Orthorhombic Cu6B2C3O3 from first principles

Cu6B2C3O3 was derived from Cd6B2C3O3 (Pmm2; itself made from Ca3BN3 by substitution) by replacing Cd by Cu.

We optimised the atoms and lattice with plane-wave PBE in GPAW, keeping the symmetry. For comparison we relaxed it with the machine-learned potential MACE-MPA-0.

Computing times, on virtual CPUs of a shared server
Method | k-points | One run
PBE (GPAW) | 10×5×4 | 2.8 min on 8 CPUs
r2SCAN (VASP) | 10×5×4 | not given
MACE-MPA-0 | n/a | under 1 s on 1 CPU
One run is the wall time to compute the 14-atom cell from scratch, at fixed geometry with those k-points, plus any analysis of its bands, orbitals and charges, which differs between methods.

A machine-learned potential finds that this structure, once disturbed, distorts and gains at least 70 meV per atom. The density of states is a broadened average over interpolated bands, and can be 20% or more from the value at the Fermi level itself. The formation energy's elemental references include diamond-cubic C.

{"space_group": "Pmm2 (No. 25)", "abc_angstrom": [2.815, 5.854, 9.077], "angles": [90, 90, 90], "sites": [["B", "2g", 0, 0.2507, 0.5108], ["C", "2g", 0, 0.2514, 0.6722], ["C", "1c", 0.5, 0, 0.9866], ["O", "2g", 0, 0.2513, 0.3706], ["O", "1d", 0.5, 0.5, 0.0076], ["Cu", "2g", 0, 0.2374, 0.0065], ["Cu", "1c", 0.5, 0, 0.2029], ["Cu", "1c", 0.5, 0, 0.7457], ["Cu", "1d", 0.5, 0.5, 0.2262], ["Cu", "1d", 0.5, 0.5, 0.7108]]}

Method | Formation energy (eV/atom) | Volume per atom (Å³) | Density of states within 0.4 eV of E_F (states/eV per atom)
PBE | 0.171 | 10.68 | 0.34
MACE-MPA-0 | 0.069 | 10.63 | n/a

It has no band gap in PBE. Local-orbital LDA in the program CP2K disagrees on the volume per atom, giving 9.77 Å³.

At 0 K, MACE-MPA-0 finds it unstable, with imaginary vibration at the zone centre (down to 169i cm⁻¹). In PBE it is unstable against its elements.